Computed properties of CsPbInCl6 (P312)

The starting structure is a calculated one from the Alexandria database (agm005074134).

Method
The geometry is from HSE06 (VASP, 450 eV cutoff) under symmetry constraints. Values from r2SCAN (VASP) and the machine-learned potential MACE-MPA-0 follow a separate relaxation.

Computing times, on virtual CPUs of a shared AMD EPYC server
Method | k-points | One run
HSE06 (VASP) | 2×2×2 | 6.7 min on 2 CPUs
r2SCAN (VASP) | 4×4×3 | 4.3 min on 1 CPU
mBJ (VASP) | 4×4×3 | 11 min on 1 CPU
mTASK (VASP) | 4×4×3 | 19 min on 1 CPU
DSH (VASP) | 2×2×2 | 4.3 min on 2 CPUs
MACE-MPA-0 | n/a | under 1 s on 1 CPU
One run is the wall time to compute the 9-atom cell from scratch, at fixed geometry with those k-points, plus any analysis of its bands, orbitals and charges, which differs between methods. One run of DSH (VASP) leaves out the run for its permittivity. Semilocal runs correct the energies, forces and stresses of HSE06 (VASP) for a coarse k-mesh, and a single run's time leaves them out.

Spin-orbit coupling is left out of the properties listed below, though the crystal holds Pb. The HSE06 k-mesh is coarse, which can put its gap about 0.05 eV off.

Structure
The crystal is trigonal (P312). Its primitive cell in POSCAR format:
CsPbInCl6
1.0
-7.211 0 0
3.6055 -6.2449 0
0 0 7.5298
Cl In Cs Pb
6 1 1 1
Direct
0.3916 0.0382 0.697
0.9618 0.3534 0.697
0.6466 0.6084 0.697
0.9618 0.6084 0.303
0.6466 0.0382 0.303
0.3916 0.3534 0.303
0.6667 0.3333 0.5
0 0 0
0.3333 0.6667 0.5

Cs has 6 Cl at 3.53 Å; In has 6 Cl at 2.54 Å; Pb has 6 Cl at 2.90 Å.

Stability
At 0 K, MACE-MPA-0 finds no imaginary vibration in a supercell of 72 atoms.

Properties
Property | HSE06 | r2SCAN | MACE-MPA-0
Band gap (eV) | 4.62 | 3.92 | n/a
Formation energy (eV/atom) | −1.454 | −1.595 | −1.500
Volume per atom (Å³) | 37.68 | 37.07 | 39.74
Bulk modulus (GPa) | n/a | n/a | 9
Harmonic-mean electron mass (m_e) | n/a | 1.223 | n/a

In HSE06 the gap is indirect; the conduction edge is mainly In s and Cl p. The hybrid DSH in the program VASP disagrees on the band gap, giving 6.38 eV.